Computed properties of MoRuGe2 (P21)

The starting structure is that of RuGe (P2_13), with 1/2 of the Ru replaced by Mo in one ordered arrangement.

PBEsol: plane-wave DFT (GPAW), gave the structure
PET-OMat-S: machine-learned potential, relaxed for itself

Computing times, on virtual CPUs of a shared server
Method | k-points | One run
PBEsol (GPAW) | 8×8×8 | 2.7 min on 8 CPUs
r2SCAN (VASP) | 8×8×8 | not given
PET-OMat-S | n/a | under 1 s on 1 CPU
One run is the wall time to compute the 8-atom cell from scratch, at fixed geometry with those k-points, plus any analysis of its bands, orbitals and charges, which differs between methods.

The density of states is a broadened average over interpolated bands, and can be 20% or more from the value at the Fermi level itself.

The crystal is monoclinic (P21). Its primitive cell in POSCAR format:
MoRuGe2
1.0
4.8956 0 -0.0171
0 4.863 0
-0.0169 0 4.8923
Ge Mo Ru
4 2 2
Direct
0.8526 0.906 0.0964
0.1474 0.406 0.9036
0.6635 0.5941 0.5875
0.3365 0.0941 0.4125
0.3719 0.8843 0.8918
0.6281 0.3843 0.1082
0.1392 0.6156 0.382
0.8608 0.1156 0.618

At 0 K, PET-OMat-S finds no imaginary vibration in a supercell of 64 atoms.

Property | Method and value
Formation energy (eV/atom) | PBEsol gives −0.244, PET-OMat-S gives −0.163
Volume per atom (Å³) | PBEsol gives 14.56, PET-OMat-S gives 15.14
Bulk modulus (GPa) | PET-OMat-S gives 174
Density of states at E_F (states/eV per atom) | PBEsol gives 0.65

It has no band gap in PBEsol, and the states at the Fermi level are mainly Mo d and Ru d.